Crystal record: Sr2HfPt4Ga3 (P-4m2)

This crystal was modelled from Sr2ScPt4Ga3 (P-4m2) by replacing Sc by Hf.

Method
The geometry is from PBEsol (VASP, 500 eV cutoff) under symmetry constraints. Single-point runs followed with the hybrid HSE06 (VASP). Values from the machine-learned potential SevenNet-l3i5 and r2SCAN (VASP) follow a separate relaxation.

Computing times, on virtual CPUs of a shared Intel Xeon server
Method | k-points | One run
PBEsol (VASP) | 8×8×3 | 42 s on 12 CPUs
r2SCAN (VASP) | 8×8×3 | 54 s on 12 CPUs
mBEEF (VASP) | 8×8×3 | 7.1 min on 2 CPUs
HSE06 (VASP) | 8×8×4 | 40 min on 16 CPUs
SevenNet-l3i5 | n/a | under 1 s on 1 CPU
One run is the wall time to compute the 10-atom cell from scratch, at fixed geometry with those k-points, plus any analysis of its bands, orbitals and charges, which differs between methods. HSE06 (VASP) takes its exact exchange from every second k-point along each axis.

HSE06 tends to make a metal's bands too wide and its moments too large, so a GGA is often nearer to measurement. The density of states is a broadened average over interpolated bands, and can be 20% or more from the value at the Fermi level itself.

Structure
The crystal is tetragonal (P-4m2). Its primitive cell in POSCAR format:
Sr2HfPt4Ga3
1.0
4.1997 0 0
0 4.1997 0
0 0 11.2276
Hf Ga Sr Pt
1 3 2 4
Direct
0 0 0
0.5 0.5 0
0 0.5 0.6281
0.5 0 0.3719
0 0.5 0.2617
0.5 0 0.7383
0.5 0.5 0.5
0 0 0.5
0 0.5 0.8563
0.5 0 0.1437

Stability
At 0 K, SevenNet-l3i5 finds no imaginary vibration in a supercell of 40 atoms.

Properties
Formation energy (eV/atom): PBEsol gives −0.852, SevenNet-l3i5 gives −0.895, r2SCAN gives −0.953
Volume per atom (Å³): PBEsol gives 19.80, SevenNet-l3i5 gives 20.84, r2SCAN gives 20.41
Bulk modulus (GPa): SevenNet-l3i5 gives 98
Density of states at E_F (states/eV per atom): PBEsol gives 0.54, HSE06 gives 0.38, r2SCAN gives 0.59

It has no band gap in PBEsol. It has none in HSE06 either.